Pd2PtAu2Ag (Amm2)

This crystal was modelled from Pt3Au2Ag (Amm2; itself made from PtAu by substitution) by replacing 66.7% of the Pt by Pd in an ordered pattern.

Method
The geometry is from PBEsol (our DFT code, 420 eV cutoff) under symmetry constraints. Values from the machine-learned potential PET-OMat-S follow a separate relaxation.

Computing times, on virtual CPUs of a shared Intel Xeon (Granite Rapids) server
Method | k-points | One run
PBEsol (our DFT code) | 12×7×12 | 4.6 min on 1 CPU
TPSS (VASP) | 12×7×12 | not given
PET-OMat-S | n/a | under 1 s on 1 CPU
One run is the wall time to compute the 6-atom cell from scratch, at fixed geometry with those k-points, plus any analysis of its bands, orbitals and charges, which differs between methods.

The density of states is a broadened average over interpolated bands, and can be 20% or more from the value at the Fermi level itself.

Properties
Formation energy (eV/atom): PBEsol gives −0.027, PET-OMat-S gives −0.047
Volume per atom (Å³): PBEsol gives 15.75, PET-OMat-S gives 16.57
Bulk modulus (GPa): PET-OMat-S gives 151
Density of states within 0.4 eV of E_F (states/eV per atom): PBEsol gives 0.60

It has no band gap in PBEsol, and the states at the Fermi level are mainly Pd d and Pt d.

Stability
At 0 K, PET-OMat-S finds no imaginary vibration in a supercell of 48 atoms.

Structure
The crystal is orthorhombic (Amm2). Its primitive cell in extended XYZ format, in Å:
6
Lattice="0 -2.7796 0 -4.6794 0 0 0 1.3898 -7.2649" pbc="T T T"
Ag -2.34 0 -4.832
Pt 0 -1.39 -5.658
Pd 0 0 -3.251
Pd 0 -1.39 -0.801
Au -2.34 -1.39 -7.253
Au -2.34 -1.39 -2.421